Relaxed structures: Sc2Cr2CSi2

Hydrostatic pressure was applied to Sc2Cr2CSi2. The atoms and the lattice relaxed at each pressure.

Sc2Cr2CSi2 (C2/m), at 4 GPa, relaxed in r2SCAN (VASP):
{"group": "C2/m", "cell": {"a": 10.222, "b": 3.464, "c": 6.643, "beta": 124.36}, "sites": [["C", "2a", 0, 0, 0], ["Cr", "4i", 0.2058, 0, 0.0757], ["Sc", "4i", 0.0702, 0.5, 0.2851], ["Si", "4i", 0.1359, 0, 0.6598]]}

Sc2Cr2CSi2 (C2/m), at 4 GPa, relaxed in PBEsol (GPAW):
{"group": "C2/m", "cell": {"a": 10.188, "b": 3.419, "c": 6.588, "beta": 124.07}, "sites": [["C", "2a", 0, 0, 0], ["Cr", "4i", 0.2045, 0, 0.0758], ["Sc", "4i", 0.0696, 0.5, 0.2845], ["Si", "4i", 0.136, 0, 0.659]]}

Sc2Cr2CSi2 (C2/m), at 8 GPa, relaxed in r2SCAN (VASP):
{"group": "C2/m", "cell": {"a": 10.158, "b": 3.431, "c": 6.591, "beta": 124.26}, "sites": [["C", "2a", 0, 0, 0], ["Cr", "4i", 0.2061, 0, 0.0762], ["Sc", "4i", 0.0705, 0.5, 0.2859], ["Si", "4i", 0.1356, 0, 0.6586]]}

Sc2Cr2CSi2 (C2/m), at 8 GPa, relaxed in PBEsol (GPAW):
{"group": "C2/m", "cell": {"a": 10.126, "b": 3.385, "c": 6.539, "beta": 123.97}, "sites": [["C", "2a", 0, 0, 0], ["Cr", "4i", 0.2047, 0, 0.0762], ["Sc", "4i", 0.0699, 0.5, 0.2852], ["Si", "4i", 0.1356, 0, 0.6578]]}

Sc2Cr2CSi2 (C2/m), at 12 GPa, relaxed in r2SCAN (VASP):
{"group": "C2/m", "cell": {"a": 10.099, "b": 3.401, "c": 6.545, "beta": 124.16}, "sites": [["C", "2a", 0, 0, 0], ["Cr", "4i", 0.2062, 0, 0.0766], ["Sc", "4i", 0.0708, 0.5, 0.2865], ["Si", "4i", 0.1353, 0, 0.6575]]}

Sc2Cr2CSi2 (C2/m), at 12 GPa, relaxed in PBEsol (GPAW):
{"group": "C2/m", "cell": {"a": 10.07, "b": 3.353, "c": 6.497, "beta": 123.87}, "sites": [["C", "2a", 0, 0, 0], ["Cr", "4i", 0.2048, 0, 0.0764], ["Sc", "4i", 0.0702, 0.5, 0.2857], ["Si", "4i", 0.1353, 0, 0.6566]]}

Sc2Cr2CSi2 (C2/m), at 16 GPa, relaxed in r2SCAN (VASP):
{"group": "C2/m", "cell": {"a": 10.046, "b": 3.372, "c": 6.504, "beta": 124.06}, "sites": [["C", "2a", 0, 0, 0], ["Cr", "4i", 0.2064, 0, 0.0769], ["Sc", "4i", 0.071, 0.5, 0.287], ["Si", "4i", 0.1351, 0, 0.6565]]}

Sc2Cr2CSi2 (C2/m), at 16 GPa, relaxed in PBEsol (GPAW):
{"group": "C2/m", "cell": {"a": 10.021, "b": 3.321, "c": 6.461, "beta": 123.79}, "sites": [["C", "2a", 0, 0, 0], ["Cr", "4i", 0.2048, 0, 0.0766], ["Sc", "4i", 0.0704, 0.5, 0.2862], ["Si", "4i", 0.1351, 0, 0.6557]]}
